Orthorhombic Nb6AlGa from first principles

Nb6AlGa was built from Ta3Al (Cmcm) by making a 1 + 1 superlattice of Al and Ga (001) planes (on the ordered crystal's own axes), then replacing Ta by Nb.

We optimised the atoms and lattice with plane-wave r2SCAN in VASP, keeping the symmetry. We then ran BEEF-vdW (VASP) on the result. For comparison we relaxed it with PBEsol (VASP) and the machine-learned potential SevenNet-0.

Computing times, on virtual CPUs of a shared Intel Xeon server
Method | k-points | One run
r2SCAN (VASP) | 8×7×7 | 4.2 min on 4 CPUs
PBEsol (VASP) | 8×7×7 | 2.6 min on 2 CPUs
BEEF-vdW (VASP) | 8×7×7 | 2.5 min on 4 CPUs
LAK (VASP) | 8×7×7 | 5.3 min on 8 CPUs
SevenNet-0 | n/a | under 1 s on 1 CPU
One run is the wall time to compute the 8-atom cell from scratch, at fixed geometry with those k-points, plus any analysis of its bands, orbitals and charges, which differs between methods.

Optical values are for the mean permittivity over polarisations, from direct transitions, broadened by 0.1 eV or more, and lack excitons, local fields and phonons. They have a k-mesh of their own (12×10×10), which can leave them a few per cent off. Free electrons have Gaussian fillings of 0.2 eV here, and an assumed damping of 0.1 eV. In tests on known metals, the reflectance of orange or red light was typically 5 points off, but up to 30 in coloured ones such as copper and gold. In tests on known crystals, the index and extinction at 193 nm were typically 0.1 off, and at times 0.6. BEEF-vdW is a GGA with nonlocal correlation for dispersion forces, fitted with surface chemistry in mind. The density of states is a broadened average over interpolated bands, and can be 20% or more from the value at the Fermi level itself.

The crystal is orthorhombic (Amm2). Its primitive cell in extended XYZ format, in Å:
8
Lattice="0 0 4.6969 5.682 -0.0098 0 -2.3221 5.1858 0" pbc="T T T"
Ga 2.929 1.777 3.523
Al 0.424 3.403 1.174
Nb -1.255 4.493 3.523
Nb 4.622 0.678 1.174
Nb 0.012 1.907 3.523
Nb 3.344 3.263 1.174
Nb 1.741 0.793 1.174
Nb 1.623 4.389 3.523

Property | Method and value
Formation energy (eV/atom) | r2SCAN gives −0.249, PBEsol gives −0.208, SevenNet-0 gives −0.161
Volume per atom (Å³) | r2SCAN gives 17.29, PBEsol gives 16.87, SevenNet-0 gives 17.65
Reflectance at 589 nm (%) | r2SCAN gives 58.5, PBEsol gives 59.4
Refractive index at 589 nm | r2SCAN gives 3.57, PBEsol gives 3.62
Extinction coefficient at 193 nm | r2SCAN gives 2.32, PBEsol gives 2.43
Bulk modulus (GPa) | SevenNet-0 gives 161
Density of states at E_F (states/eV per atom) | r2SCAN gives 0.53, PBEsol gives 0.60, BEEF-vdW gives 0.61

It has no band gap in r2SCAN, and the states at the Fermi level are mainly Nb d.

At 0 K, SevenNet-0 finds no imaginary vibration in a supercell of 64 atoms.